Relaxed structures: TaPt5

Biaxial strain was applied to TaPt5 in the (001) plane. Positive strain is tensile. Indices refer to the conventional cell of the ordered crystal (C2/m). On the cubic axes of the simpler crystal in which Ta and Pt aren't told apart, (001) is of the type {210}. The atoms and the rest of the lattice relaxed, so that the only stress is the imposed one.

TaPt5 (C2/m), relaxed in vdW-DF3-opt2 (Quantum ESPRESSO):
{"group": "C2/m", "cell": {"a": 8.975, "b": 3.909, "c": 5.626, "beta": 109.11}, "sites": [["Pt", "2c", 0, 0, 0.5], ["Pt", "4i", 0.1591, 0.5, 0.3231], ["Pt", "4i", 0.1653, 0.5, 0.8326], ["Ta", "2a", 0, 0, 0]]}

TaPt5 (C2/m), relaxed in rVV10 (VASP):
{"group": "C2/m", "cell": {"a": 9.156, "b": 3.974, "c": 5.737, "beta": 109.13}, "sites": [["Pt", "2c", 0, 0, 0.5], ["Pt", "4i", 0.1584, 0.5, 0.3218], ["Pt", "4i", 0.1654, 0.5, 0.8328], ["Ta", "2a", 0, 0, 0]]}

TaPt5 (C2/m), relaxed in r2SCAN+SOC (our DFT code):
{"group": "C2/m", "cell": {"a": 8.963, "b": 3.9, "c": 5.629, "beta": 109.16}, "sites": [["Pt", "2c", 0, 0, 0.5], ["Pt", "4i", 0.1592, 0.5, 0.3231], ["Pt", "4i", 0.1652, 0.5, 0.8326], ["Ta", "2a", 0, 0, 0]]}

TaPt5 (C2/m), relaxed in vdW-DF-C09 (SIESTA):
{"group": "C2/m", "cell": {"a": 8.932, "b": 3.895, "c": 5.603, "beta": 109.13}, "sites": [["Pt", "2c", 0, 0, 0.5], ["Pt", "4i", 0.1598, 0.5, 0.3239], ["Pt", "4i", 0.1652, 0.5, 0.8323], ["Ta", "2a", 0, 0, 0]]}

TaPt5 (C2/m), -3% biaxial strain in the (001) plane, relaxed in r2SCAN (our DFT code):
{"group": "C2/m", "cell": {"a": 8.719, "b": 3.781, "c": 5.812, "beta": 107.9}, "sites": [["Pt", "2c", 0, 0, 0.5], ["Pt", "4i", 0.1607, 0.5, 0.3215], ["Pt", "4i", 0.1641, 0.5, 0.8329], ["Ta", "2a", 0, 0, 0]]}

TaPt5 (C2/m), -3% biaxial strain in the (001) plane, relaxed in PBEsol (our DFT code):
{"group": "C2/m", "cell": {"a": 8.649, "b": 3.774, "c": 5.761, "beta": 107.7}, "sites": [["Pt", "2c", 0, 0, 0.5], ["Pt", "4i", 0.1613, 0.5, 0.3226], ["Pt", "4i", 0.1643, 0.5, 0.8323], ["Ta", "2a", 0, 0, 0]]}

TaPt5 (C2/m), -3% biaxial strain in the (001) plane, relaxed in HSE06 (our DFT code):
{"group": "C2/m", "cell": {"a": 8.705, "b": 3.76, "c": 5.806, "beta": 108.0}, "sites": [["Pt", "2c", 0, 0, 0.5], ["Pt", "4i", 0.1607, 0.5, 0.3215], ["Pt", "4i", 0.1637, 0.5, 0.8329], ["Ta", "2a", 0, 0, 0]]}

TaPt5 (C2/m), -1.5% biaxial strain in the (001) plane, relaxed in r2SCAN (our DFT code):
{"group": "C2/m", "cell": {"a": 8.854, "b": 3.839, "c": 5.708, "beta": 108.43}, "sites": [["Pt", "2c", 0, 0, 0.5], ["Pt", "4i", 0.1596, 0.5, 0.3217], ["Pt", "4i", 0.1646, 0.5, 0.8324], ["Ta", "2a", 0, 0, 0]]}

TaPt5 (C2/m), -1.5% biaxial strain in the (001) plane, relaxed in PBEsol (our DFT code):
{"group": "C2/m", "cell": {"a": 8.782, "b": 3.833, "c": 5.665, "beta": 108.3}, "sites": [["Pt", "2c", 0, 0, 0.5], ["Pt", "4i", 0.1603, 0.5, 0.323], ["Pt", "4i", 0.1647, 0.5, 0.8321], ["Ta", "2a", 0, 0, 0]]}

TaPt5 (C2/m), -1.5% biaxial strain in the (001) plane, relaxed in HSE06 (our DFT code):
{"group": "C2/m", "cell": {"a": 8.839, "b": 3.819, "c": 5.706, "beta": 108.6}, "sites": [["Pt", "2c", 0, 0, 0.5], ["Pt", "4i", 0.1597, 0.5, 0.3219], ["Pt", "4i", 0.1641, 0.5, 0.8323], ["Ta", "2a", 0, 0, 0]]}

TaPt5 (C2/m), +1.5% biaxial strain in the (001) plane, relaxed in r2SCAN (our DFT code):
{"group": "C2/m", "cell": {"a": 9.123, "b": 3.956, "c": 5.565, "beta": 110.11}, "sites": [["Pt", "2c", 0, 0, 0.5], ["Pt", "4i", 0.1576, 0.5, 0.3231], ["Pt", "4i", 0.1659, 0.5, 0.8329], ["Ta", "2a", 0, 0, 0]]}

TaPt5 (C2/m), +1.5% biaxial strain in the (001) plane, relaxed in PBEsol (our DFT code):
{"group": "C2/m", "cell": {"a": 9.05, "b": 3.949, "c": 5.534, "beta": 110.09}, "sites": [["Pt", "2c", 0, 0, 0.5], ["Pt", "4i", 0.1588, 0.5, 0.3247], ["Pt", "4i", 0.1657, 0.5, 0.8331], ["Ta", "2a", 0, 0, 0]]}

TaPt5 (C2/m), +1.5% biaxial strain in the (001) plane, relaxed in HSE06 (our DFT code):
{"group": "C2/m", "cell": {"a": 9.109, "b": 3.935, "c": 5.568, "beta": 110.42}, "sites": [["Pt", "2c", 0, 0, 0.5], ["Pt", "4i", 0.1583, 0.5, 0.3235], ["Pt", "4i", 0.1649, 0.5, 0.8328], ["Ta", "2a", 0, 0, 0]]}

TaPt5 (C2/m), +3% biaxial strain in the (001) plane, relaxed in r2SCAN (our DFT code):
{"group": "C2/m", "cell": {"a": 9.259, "b": 4.015, "c": 5.519, "beta": 111.24}, "sites": [["Pt", "2c", 0, 0, 0.5], ["Pt", "4i", 0.1568, 0.5, 0.3241], ["Pt", "4i", 0.1663, 0.5, 0.8337], ["Ta", "2a", 0, 0, 0]]}

TaPt5 (C2/m), +3% biaxial strain in the (001) plane, relaxed in PBEsol (our DFT code):
{"group": "C2/m", "cell": {"a": 9.184, "b": 4.008, "c": 5.49, "beta": 111.28}, "sites": [["Pt", "2c", 0, 0, 0.5], ["Pt", "4i", 0.1582, 0.5, 0.326], ["Pt", "4i", 0.166, 0.5, 0.8341], ["Ta", "2a", 0, 0, 0]]}

TaPt5 (C2/m), +3% biaxial strain in the (001) plane, relaxed in vdW-DF3-opt2 (Quantum ESPRESSO):
{"group": "C2/m", "cell": {"a": 9.244, "b": 4.026, "c": 5.522, "beta": 111.27}, "sites": [["Pt", "2c", 0, 0, 0.5], ["Pt", "4i", 0.1577, 0.5, 0.325], ["Pt", "4i", 0.1663, 0.5, 0.834], ["Ta", "2a", 0, 0, 0]]}

TaPt5 (C2/m), +3% biaxial strain in the (001) plane, relaxed in rVV10 (VASP):
{"group": "C2/m", "cell": {"a": 9.431, "b": 4.094, "c": 5.628, "beta": 111.24}, "sites": [["Pt", "2c", 0, 0, 0.5], ["Pt", "4i", 0.1566, 0.5, 0.3234], ["Pt", "4i", 0.1666, 0.5, 0.834], ["Ta", "2a", 0, 0, 0]]}

TaPt5 (C2/m), +3% biaxial strain in the (001) plane, relaxed in r2SCAN+SOC (our DFT code):
{"group": "C2/m", "cell": {"a": 9.233, "b": 4.017, "c": 5.522, "beta": 111.25}, "sites": [["Pt", "2c", 0, 0, 0.5], ["Pt", "4i", 0.1575, 0.5, 0.325], ["Pt", "4i", 0.1661, 0.5, 0.8341], ["Ta", "2a", 0, 0, 0]]}

TaPt5 (C2/m), +3% biaxial strain in the (001) plane, relaxed in HSE06 (our DFT code):
{"group": "C2/m", "cell": {"a": 9.244, "b": 3.993, "c": 5.52, "beta": 111.63}, "sites": [["Pt", "2c", 0, 0, 0.5], ["Pt", "4i", 0.1577, 0.5, 0.3248], ["Pt", "4i", 0.1652, 0.5, 0.8338], ["Ta", "2a", 0, 0, 0]]}

TaPt5 (C2/m), +3% biaxial strain in the (001) plane, relaxed in vdW-DF-C09 (SIESTA):
{"group": "C2/m", "cell": {"a": 9.202, "b": 4.012, "c": 5.502, "beta": 111.41}, "sites": [["Pt", "2c", 0, 0, 0.5], ["Pt", "4i", 0.1585, 0.5, 0.3261], ["Pt", "4i", 0.1661, 0.5, 0.834], ["Ta", "2a", 0, 0, 0]]}

TaPt5 (C2/m), +3% biaxial strain in the (001) plane, other dimensions held, relaxed in r2SCAN (our DFT code):
{"group": "C2/m", "cell": {"a": 9.258, "b": 4.015, "c": 5.646, "beta": 109.7}, "sites": [["Pt", "2c", 0, 0, 0.5], ["Pt", "4i", 0.1552, 0.5, 0.3196], ["Pt", "4i", 0.166, 0.5, 0.8325], ["Ta", "2a", 0, 0, 0]]}

TaPt5 (C2/m), +3% biaxial strain in the (001) plane, other dimensions held, relaxed in PBEsol (our DFT code):
{"group": "C2/m", "cell": {"a": 9.184, "b": 4.008, "c": 5.609, "beta": 109.63}, "sites": [["Pt", "2c", 0, 0, 0.5], ["Pt", "4i", 0.1568, 0.5, 0.322], ["Pt", "4i", 0.1658, 0.5, 0.8327], ["Ta", "2a", 0, 0, 0]]}

TaPt5 (C2/m), +3% biaxial strain in the (001) plane, other dimensions held, relaxed in HSE06 (our DFT code):
{"group": "C2/m", "cell": {"a": 9.243, "b": 3.993, "c": 5.648, "beta": 109.95}, "sites": [["Pt", "2c", 0, 0, 0.5], ["Pt", "4i", 0.1561, 0.5, 0.3202], ["Pt", "4i", 0.1648, 0.5, 0.8324], ["Ta", "2a", 0, 0, 0]]}
